Magnetic moments of Er2CoGa3 (P63/mmc)

The starting structure is Materials Project mp-1212964.

Method
VASP relaxed the atoms and the lattice in PBE, with PBE PAW potentials (Co, Ga_d, Er_3), a 520 eV cutoff, Gaussian smearing of 0.1 eV and 4×4×4 k-points along the computed cell's own vectors. The spins are collinear and spin–orbit coupling is left out, so no moment has an orbital part. An atom's moment is the part within a sphere round it, so the atoms' moments needn't add up to the cell's. In a test, a search of spin orders like the one below ended with antiparallel spins for three in four known antiferromagnets, and with parallel ones for seven in eight ferromagnets.

Computing times, on virtual CPUs of a shared server
Method | k-points | Work | Runs | Total CPU time
PBE (VASP) | 4×4×4 | 1 cell of 24 atoms, relaxed | 5 | 7 h
A total includes any relaxation, mostly from another method's geometry, and further runs for band edges, spin states, other properties or references, whose cells and meshes can differ.

The 4f electrons of Er are frozen in the core, as in Er³⁺, so no computed moment includes theirs. By Hund's rules the free ion has 9 μB, from spin and orbit together, and a crystal's field can lower that. The PBE formation energy is against the pure elements, each relaxed by the same method, and has no fitted corrections. In a test on known compounds, such values lay typically 0.05 eV per atom from measured enthalpies, and over 0.18 in one case of ten. It doesn't show whether the crystal is stable against other compounds.

Results
Property | Method and value
Net spin moment of the 24-atom cell, without the 4f electrons of Er | PBE gives 0.89 μB
Formation energy | PBE gives −0.583 eV/atom
Volume | PBE gives 18.96 Å³ per atom

In PBE the state given has parallel spins, and no gap or one of under 0.1 eV. Its spins started with sizes of 2.5 μB on Co. The crystal was first relaxed from a start with parallel spins, and two other patterns of signs were then tried at that geometry. The first state is the one given. The nearest other had antiparallel spins that cancel, and lay within 1 meV per atom of Co of it, above or below. So small a difference leaves the true order open. The relaxation kept the symmetry of the atoms and their starting spins. Any distortions of under 0.02 Å were then averaged out.

Structure
The crystal is hexagonal, P63/mmc (No. 194), with a = 8.704 Å, c = 6.934 Å. These and the sites are of the conventional cell, and the computed one has 24 atoms.

Element | Site | Position | Spin moment in PBE, without the 4f electrons of Er (μB)
Co | 4f | 2/3, 1/3, 0.0201 | 0.34
Ga | 12k | 0.3461, 0.1730, 0.0454 | 0.00
Er | 2b | 0, 0, 1/4 | −0.01
Er | 6h | 0.0487, 0.5243, 1/4 | −0.05